SrBiPO6 (P312)

SrBiPO6 was modelled from BaBiAsO6 (P312) by replacing As by P, then replacing Ba by Sr.

Method
VASP relaxed the cell in r2SCAN, with PBE PAW potentials (O, P, Sr_sv, Bi_d), a 520 eV cutoff, Gaussian smearing of 0.02 eV. A copy was also relaxed with the hybrid HSE06 (VASP) and PBEsol (VASP).

Computing times, on virtual CPUs of a shared AMD EPYC server
Method | k-points | One run
r2SCAN (VASP) | 6×6×5 | 3.5 min on 1 CPU
PBEsol (VASP) | 6×6×5 | 1.7 min on 1 CPU
revTPSS (VASP) | 6×6×5 | 6 min on 1 CPU
LMBJ (VASP) | 6×6×5 | 6.3 min on 1 CPU
CAM-B3LYP (VASP) | 3×3×3 | 3.5 min on 8 CPUs
HSE06 (VASP) | 3×3×3 | 2.3 min on 16 CPUs
One run is the wall time to compute the 9-atom cell from scratch, at fixed geometry with those k-points, plus any analysis of its bands, orbitals and charges, which differs between methods. Semilocal runs correct the energies, forces and stresses of HSE06 (VASP) for a coarse k-mesh, and a single run's time leaves them out.

Spin-orbit coupling is left out of the properties listed below, though the crystal holds Bi. The formation energy's elemental references include orthorhombic P. The HSE06 k-mesh is coarse, which can put its gap about 0.05 eV off.

Structure
The crystal is trigonal (P312). Its primitive cell in fractional coordinates:
a, b, c = 5.125, 5.125, 5.326 Å; α, β, γ = 90°, 90°, 120°
O 0.4039 0.0544 0.6935
O 0.9456 0.3495 0.6935
O 0.6505 0.5961 0.6935
O 0.9456 0.5961 0.3065
O 0.6505 0.0544 0.3065
O 0.4039 0.3495 0.3065
P 0.6667 0.3333 0.5
Sr 0 0 0
Bi 0.3333 0.6667 0.5

Stability
At 0 K, PBEsol finds no imaginary vibration at the zone centre.

Properties
Property | Method and value
Band gap (eV) | r2SCAN gives 1.93, HSE06 gives 3.20, PBEsol gives 1.46
Formation energy (eV/atom) | r2SCAN gives −1.964, HSE06 gives −1.844, PBEsol gives −1.914
Volume per atom (Å³) | r2SCAN gives 13.46, HSE06 gives 13.35, PBEsol gives 13.42
Mean static permittivity | PBEsol gives 12.3
Bulk modulus (GPa) | r2SCAN gives 109, PBEsol gives 105

In r2SCAN the gap is indirect; the valence edge is mainly O p; the conduction edge is mainly O p and Bi s. CAM-B3LYP typically makes a semiconductor's gap 2.5 eV too wide. The hybrid CAM-B3LYP in the program VASP disagrees on the band gap, giving 5.95 eV.